Relaxed structures: Ti4NbCo5

In Ti4NbCo5, every Nb atom was replaced by Mo, Ta or W. Each began in the structure of Ti4NbCo5, and the atoms and the lattice relaxed within its symmetry.

Ti4TaCo5 (P4/mmm), spin-polarized, relaxed in PBEsol:
{"group": "P4/mmm", "cell": {"a": 2.891, "c": 15.347}, "sites": [["Co", "1d", 0.5, 0.5, 0.5], ["Co", "2h", 0.5, 0.5, 0.1169], ["Co", "2h", 0.5, 0.5, 0.3037], ["Ta", "1a", 0, 0, 0], ["Ti", "2g", 0, 0, 0.2057], ["Ti", "2g", 0, 0, 0.4024]]}
